Computed properties of InB6Sb7 (R3m)

This crystal was modelled from InGa6Sb7 (R3m; itself made from GaSb by substitution) by replacing Ga by B.

How was it computed?
VASP relaxed the cell in PBE, with PBE PAW potentials (B, In_d, Sb), a 520 eV cutoff, Gaussian smearing of 0.1 eV. A copy was also relaxed with the machine-learned potential PET-OMat-S.

Computing times, on virtual CPUs of a shared server
Method | k-points | One run
PBE (VASP) | 9×9×9 | 3.6 min on 6 CPUs
SCAN (VASP) | 9×9×9 | 65 min on 4 CPUs
PET-OMat-S | n/a | under 1 s on 1 CPU
One run is the wall time to compute the 14-atom cell from scratch, at fixed geometry with those k-points, plus any analysis of its bands, orbitals and charges, which differs between methods.

An atom moved by 1.4 Å as the cell relaxed, so its bonds may not be those that it was built with. A machine-learned potential finds that this structure, once disturbed, distorts and gains at least 19 meV per atom. The density of states is a broadened average over interpolated bands, and can be 20% or more from the value at the Fermi level itself.

Where are the atoms?
The crystal is trigonal (R3m). Its primitive cell in fractional coordinates:
a, b, c = 3.688, 3.688, 24.978 Å; α, β, γ = 94.23°, 94.23°, 60°
B 0.9902 0.9902 0.9707
B 0.2826 0.2826 0.8478
B 0.575 0.575 0.7249
B 0.8673 0.8673 0.6018
B 0.1596 0.1596 0.4787
B 0.6982 0.6982 0.0947
In 0.4397 0.4397 0.3192
Sb 0.3132 0.3132 0.9397
Sb 0.6055 0.6055 0.8165
Sb 0.8977 0.8977 0.6932
Sb 0.1898 0.1898 0.5695
Sb 0.4815 0.4815 0.4446
Sb 0.7286 0.7286 0.1858
Sb 0.0209 0.0209 0.0628

What is known of its stability?
At 0 K, PET-OMat-S finds it unstable, with imaginary vibration in a supercell of 56 atoms (down to 67i cm⁻¹). In PBE it is unstable against its elements.

What does the calculation predict?
Method | Formation energy (eV/atom) | Volume per atom (Å³) | Bulk modulus (GPa) | Density of states within 0.4 eV of E_F (states/eV per atom)
PBE | 0.383 | 20.94 | n/a | 0.20
PET-OMat-S | 0.386 | 20.57 | 65 | n/a

It has no band gap in PBE, and the states at the Fermi level are mainly Sb p and B p.